Relaxed structures: AgSe

One point defect at a time was put into AgSe: Se vacancy; Ag-on-Se antisite; Se-on-Ag antisite. The perfect cell has 32 atoms. Its lattice was held, and the atoms relaxed.

AgSe (F-43m), relaxed in PBE (VASP):
{"group": "F-43m", "cell": {"a": 5.965}, "sites": [["Ag", "4a", 0, 0, 0], ["Se", "4d", 0.25, 0.25, 0.75]]}

A neutral Se vacancy in AgSe (F-43m), 32-atom cell, relaxed in PBE (VASP):
{"group": "I-43m", "cell": {"a": 11.931}, "sites": [["Ag", "8c", 0.1559, 0.1559, 0.1559], ["Ag", "24g", 0.1174, 0.3735, 0.3735], ["Se", "6b", 0, 0, 0.5], ["Se", "24g", 0.0085, 0.2488, 0.7512]]}

A neutral Ag-on-Se antisite in AgSe (F-43m), 32-atom cell, relaxed in PBE (VASP):
{"group": "I-43m", "cell": {"a": 11.931}, "sites": [["Ag", "2a", 0, 0, 0], ["Ag", "8c", 0.1421, 0.1421, 0.1421], ["Ag", "24g", 0.111, 0.3695, 0.3695], ["Se", "6b", 0, 0, 0.5], ["Se", "24g", 0.0132, 0.2438, 0.7562]]}

A neutral Se-on-Ag antisite in AgSe (F-43m), 32-atom cell, relaxed in PBE (VASP):
{"group": "I-43m", "cell": {"a": 11.931}, "sites": [["Ag", "6b", 0, 0, 0.5], ["Ag", "24g", 0.0055, 0.2499, 0.2499], ["Se", "2a", 0, 0, 0], ["Se", "8c", 0.1236, 0.1236, 0.8764], ["Se", "24g", 0.1211, 0.3736, 0.6264]]}
